Relaxed structures: W3VS7Te

In W3VS7Te, one W atom in 12 (site 1 of 3) was replaced by Ga or Sb. All runs used one cell of 48 atoms, in which the atoms and the lattice relaxed.

W3VS7Te (P3m1), spin-polarized, relaxed in rVV10:
{"group": "P3m1", "cell": {"a": 3.256, "c": 25.289}, "sites": [["S", "1b", "1/3", "2/3", 0.3103], ["S", "1b", "1/3", "2/3", 0.4345], ["S", "1b", "1/3", "2/3", 0.945], ["S", "1c", "2/3", "1/3", 0.065], ["S", "1c", "2/3", "1/3", 0.1892], ["S", "1c", "2/3", "1/3", 0.5557], ["S", "1c", "2/3", "1/3", 0.6799], ["Te", "1b", "1/3", "2/3", 0.8129], ["V", "1c", "2/3", "1/3", 0.8903], ["W", "1b", "1/3", "2/3", 0.1271], ["W", "1b", "1/3", "2/3", 0.6178], ["W", "1c", "2/3", "1/3", 0.3724]]}

Ga substituting for W (site 1 of 3) in W3VS7Te (P3m1), 1 in 12, spin-polarized, relaxed in rVV10:
{"group": "P3m1", "cell": {"a": 6.567, "c": 25.077}, "sites": [["Ga", "1a", 0, 0, 0.383], ["S", "1a", 0, 0, 0.0562], ["S", "1a", 0, 0, 0.5646], ["S", "1a", 0, 0, 0.689], ["S", "1b", "1/3", "2/3", 0.32], ["S", "1b", "1/3", "2/3", 0.4428], ["S", "1b", "1/3", "2/3", 0.8107], ["S", "1b", "1/3", "2/3", 0.9352], ["S", "3d", 0.0001, 0.5, 0.5646], ["S", "3d", 0.3333, 0.1667, 0.8107], ["S", "3d", 0.3333, 0.1667, 0.9352], ["S", "3d", 0.3384, 0.1692, 0.3194], ["S", "3d", 0.3409, 0.1705, 0.4437], ["S", "3d", 0.5, 0.0001, 0.0562], ["S", "3d", 0.5, 0.0001, 0.6891], ["Te", "1a", 0, 0, 0.1888], ["Te", "3d", 0.0001, 0.5, 0.1888], ["V", "1b", "1/3", "2/3", 0.1106], ["V", "3d", 0.3334, 0.1667, 0.1107], ["W", "1a", 0, 0, 0.873], ["W", "1b", "1/3", "2/3", 0.6269], ["W", "3d", 0.3333, 0.1667, 0.6268], ["W", "3d", 0.5, 0, 0.873], ["W", "3d", 0.5018, 0.0035, 0.3814]]}

Sb substituting for W (site 1 of 3) in W3VS7Te (P3m1), 1 in 12, spin-polarized, relaxed in rVV10:
{"group": "P3m1", "cell": {"a": 6.603, "c": 25.091}, "sites": [["S", "1a", 0, 0, 0.0559], ["S", "1a", 0, 0, 0.5654], ["S", "1a", 0, 0, 0.6894], ["S", "1b", "1/3", "2/3", 0.3205], ["S", "1b", "1/3", "2/3", 0.4426], ["S", "1b", "1/3", "2/3", 0.811], ["S", "1b", "1/3", "2/3", 0.9349], ["S", "3d", 0, 0.5, 0.0557], ["S", "3d", 0.0002, 0.5001, 0.5655], ["S", "3d", 0.3333, 0.1667, 0.811], ["S", "3d", 0.3333, 0.1667, 0.935], ["S", "3d", 0.3534, 0.1767, 0.318], ["S", "3d", 0.3556, 0.1778, 0.4456], ["S", "3d", 0.5, 0.0001, 0.6894], ["Sb", "1a", 0, 0, 0.3827], ["Te", "1a", 0, 0, 0.1876], ["Te", "3d", 0.0003, 0.5001, 0.1877], ["V", "1b", "1/3", "2/3", 0.1099], ["V", "3d", 0.334, 0.167, 0.11], ["W", "1a", 0, 0, 0.873], ["W", "1b", "1/3", "2/3", 0.6275], ["W", "3d", "1/3", "1/6", 0.6274], ["W", "3d", 0.5, 0, 0.873], ["W", "3d", 0.5021, 0.0043, 0.3816]]}
